Crystal record: SrAl2TiO6 (R32)

This crystal was derived from BaAl2HfO6 (R32; itself made from LaAlO3 by substitution) by replacing Ba by Sr, then replacing Hf by Ti.

Structure relaxed by PBE in the program VASP. Relaxed separately: the machine-learned potential MACE-MPA-0.

Computing times, on virtual CPUs of a shared server
Method | k-points | One run
PBE (VASP) | 7×7×7 | 2.8 min on 2 CPUs
MACE-MPA-0 | n/a | under 1 s on 1 CPU
One run is the wall time to compute the 10-atom cell from scratch, at fixed geometry with those k-points, plus any analysis of its bands, orbitals and charges, which differs between methods.

A machine-learned potential finds that this structure, once disturbed, distorts and gains at least 109 meV per atom. In PBE, the valence edge lies off the points of symmetry and was only roughly located, which at times puts the hole mass 10% or more off.

Property | Method and value
Band gap (eV) | PBE gives 1.85
Formation energy (eV/atom) | PBE gives −2.802, MACE-MPA-0 gives −2.929
Volume per atom (Å³) | PBE gives 10.41, MACE-MPA-0 gives 10.40
Harmonic-mean electron mass (m_e) | PBE gives 1.326
Harmonic-mean hole mass (m_e) | PBE gives 1.39

In PBE the gap is indirect; the valence edge is mainly O p; the conduction edge is mainly Ti d.

At 0 K, MACE-MPA-0 finds it unstable, with imaginary vibration at the zone centre (down to 350i cm⁻¹).

Trigonal, R32 (No. 155, hexagonal axes), with a = 5.242 Å, c = 13.117 Å
O 9d (0, 0.3650, 0), 9e (0, 0.5529, 1/2)
Al 6c (0, 0, 0.2432)
Sr 3b (0, 0, 1/2)
Ti 3a (0, 0, 0)

Sr has 3 O at 2.34 Å; Ti has 3 O at 1.91 Å; Al has 6 O at 1.84 to 2.05 Å.